Monoclinic MoVC from first principles

This crystal was derived from NbVC (P21/m; itself made from Nb2C by substitution) by replacing Nb by Mo.

How was it computed?
Our DFT code relaxed the cell in r2SCAN, with our DFT code's soft PAW datasets, plane waves to 500 eV, Gaussian smearing of 0.1 eV. A copy was also relaxed with the hybrid HSE06 (our DFT code).

Computing times, on virtual CPUs of a shared AMD EPYC server
Method | k-points | One run
r2SCAN (our DFT code) | 8×12×7 | 85 s on 1 CPU
r2SCAN (VASP) | 8×12×7 | not given
r2SCAN+SOC (our DFT code) | 8×12×7 | 84 s on 2 CPUs
HSE06 (our DFT code) | 7×10×6 | 48 s on 4 CPUs
One run is the wall time to compute the 6-atom cell from scratch, at fixed geometry with those k-points, plus any analysis of its bands, orbitals and charges, which differs between methods.

The formation energy's elemental references include diamond-cubic C. The plasma energy is the unscreened one, from the bands' slopes on the Fermi surface, which was sampled on a fine grid of its own, and not on the k-mesh. It is not the plasmon's energy, which is shifted by transitions between bands. Among metals that have been measured, Drude fits to optical data mostly come within 10% of such values for simple and noble metals. They are up to about 40% lower for transition metals and their compounds, and lower still for strongly correlated ones. The mean over directions is a root mean square. The product ρλ of resistivity and mean free path follows from the Fermi surface alone, which was sampled on a fine grid of its own, and not on the k-mesh. It assumes one mean free path λ for all electrons, and gives neither ρ nor λ by itself. The smaller it is, the less resistivity a thin film's or wire's surfaces add. As a guide to real films it is rough: among metals that have been measured, fits to resistivity against thickness match it for some, and are larger for most, at times tenfold. The mean over directions is a harmonic one. HSE06 tends to make a metal's bands too wide and its moments too large, so a GGA is often nearer to measurement.

What does the calculation predict?
Method | Formation energy (eV/atom) | Volume per atom (Å³) | Drude plasma energy (mean over directions), in eV | Resistivity times mean free path, ρλ (mean over directions), in 10⁻¹⁶ Ω m²
r2SCAN | −0.384 | 11.66 | 4.94 | 9.8
HSE06 | −0.396 | 11.41 | n/a | n/a

It has no band gap in r2SCAN, and the states at the Fermi level are mainly V d and Mo d. It has none in HSE06 either. GAM in the program VASP disagrees on the formation energy, giving −0.002 eV/atom.

What is known of its stability?
At 0 K, PBEsol in our DFT code finds no imaginary vibration in a supercell of 144 atoms.

Where are the atoms?
data_MoVC
_symmetry_space_group_name_H-M 'P21/m'
_symmetry_Int_Tables_number 11
_cell_length_a 4.562
_cell_length_b 2.974
_cell_length_c 5.156
_cell_angle_alpha 90
_cell_angle_beta 90.29
_cell_angle_gamma 90
loop_
_atom_site_label
_atom_site_fract_x
_atom_site_fract_y
_atom_site_fract_z
C1 0.0079 0.75 0.7371
V1 0.2489 0.25 0.5824
Mo1 0.2519 0.75 0.0857